Relaxed structures: TaSe2

A second layer was laid on a sheet of TaSe2, in different stackings. The atoms and the in-plane lattice relaxed, and the threefold axis kept the layers from sliding.

A sheet of TaSe2, relaxed in PBE+D3(BJ) (VASP):
3
Lattice="3.4381 0 0 -1.719 2.9775 0 0 0 16.3914" pbc="T T F"
Se 0 1.985 6.514
Ta 0 0 8.196
Se 0 1.985 9.878

A sheet of TaSe2, two layers, parallel, Se over Se, relaxed in PBE+D3(BJ) (VASP):
6
Lattice="3.4316 0 0 -1.7158 2.9719 0 0 0 23.3779" pbc="T T F"
Se 0 0 6.583
Ta 1.716 0.991 8.274
Se 0 0 9.95
Se 0 0 13.428
Ta 1.716 0.991 15.104
Se 0 0 16.795

A sheet of TaSe2, two layers, parallel, Se over a hollow, relaxed in PBE+D3(BJ) (VASP):
6
Lattice="3.4313 0 0 -1.7157 2.9716 0 0 0 22.6779" pbc="T T F"
Se 0 0 6.505
Ta 1.716 0.991 8.195
Se 0 0 9.872
Se 0 1.981 12.807
Ta 0 0 14.484
Se 0 1.981 16.17

A sheet of TaSe2, two layers, turned 180°, Se over Se, relaxed in PBE+D3(BJ) (VASP):
6
Lattice="3.4317 0 0 -1.7158 2.9719 0 0 0 23.3779" pbc="T T F"
Se 0 0 6.585
Ta 1.716 0.991 8.275
Se 0 0 9.951
Se 0 0 13.426
Ta 0 1.981 15.103
Se 0 0 16.793

A sheet of TaSe2, two layers, turned 180°, Se over Ta, relaxed in PBE+D3(BJ) (VASP):
6
Lattice="3.4312 0 0 -1.7156 2.9715 0 0 0 22.6779" pbc="T T F"
Se 0 0 6.473
Ta 1.716 0.991 8.161
Se 0 0 9.839
Se 1.716 0.991 12.839
Ta 0 0 14.517
Se 1.716 0.991 16.205
